Relaxed structures: HAlO2

The crystal structure of HAlO2 was changed from Pa-3 to Pnnm, Pmn21 or P213. The composition was held, and the atoms and the lattice relaxed within each structure's symmetry.

HAlO2 (Pnnm), unstable to distortion according to a learned potential, relaxed in PBEsol (VASP):
{"group": "Pnnm", "cell": {"a": 4.161, "b": 4.693, "c": 2.84}, "sites": [["Al", "2a", 0, 0, 0], ["H", "2c", 0, 0.5, 0], ["O", "4g", 0.2396, 0.3534, 0]]}
